Crystal record: Ga6PN5 (P31m)

Ga6PN5 was derived from GaN (P63mc) by replacing 16.7% of the N by P in an ordered pattern.

Our DFT code relaxed the cell in PBEsol, with our DFT code's soft PAW datasets, plane waves to 420 eV, Gaussian smearing of 0.02 eV. That geometry also served for the hybrid HSE06@PBE (GPAW). A copy was also relaxed with the machine-learned potential MACE-MPA-0.

Computing times, on virtual CPUs of a shared Intel Xeon (Granite Rapids) server
Method | k-points | One run
PBEsol (our DFT code) | 5×6×6 | 69 s on 1 CPU
r2SCAN (our DFT code) | 5×6×6 | 40 s on 1 CPU
HSE06@PBE (GPAW) | 3×3×3 | not given
MACE-MPA-0 | n/a | under 1 s on 1 CPU
One run is the wall time to compute the 12-atom cell from scratch, at fixed geometry with those k-points, plus any analysis of its bands, orbitals and charges, which differs between methods.

The formation energy's elemental references include orthorhombic P.

Property | Method and value
Band gap (eV) | PBEsol gives 1.30, HSE06@PBE gives 2.45
Formation energy (eV/atom) | PBEsol gives −0.453, MACE-MPA-0 gives −0.365
Volume per atom (Å³) | PBEsol gives 12.58, MACE-MPA-0 gives 12.97
Mean static permittivity | PBEsol gives 12.0
Bulk modulus (GPa) | PBEsol gives 161, MACE-MPA-0 gives 115

In PBEsol the gap is direct in this ordered cell; the valence edge is mainly N p and P p; the conduction edge is mainly Ga s and N s.

At 0 K, PBEsol finds no imaginary vibration at the zone centre. Its PBEsol energy of mixing from GaN and GaP in the P63mc structure is +104 meV/atom.

data_Ga6PN5
_symmetry_space_group_name_H-M 'P31m'
_symmetry_Int_Tables_number 157
_cell_length_a 5.701
_cell_length_b 5.701
_cell_length_c 5.365
_cell_angle_alpha 90
_cell_angle_beta 90
_cell_angle_gamma 120
loop_
_atom_site_label
_atom_site_fract_x
_atom_site_fract_y
_atom_site_fract_z
P1 0 0 0.8729
N1 0.3333 0.6667 0.8762
N2 0 0.6519 0.3763
Ga1 0 0 0.4448
Ga2 0.3333 0.6667 0.5083
Ga3 0 0.6242 0.0115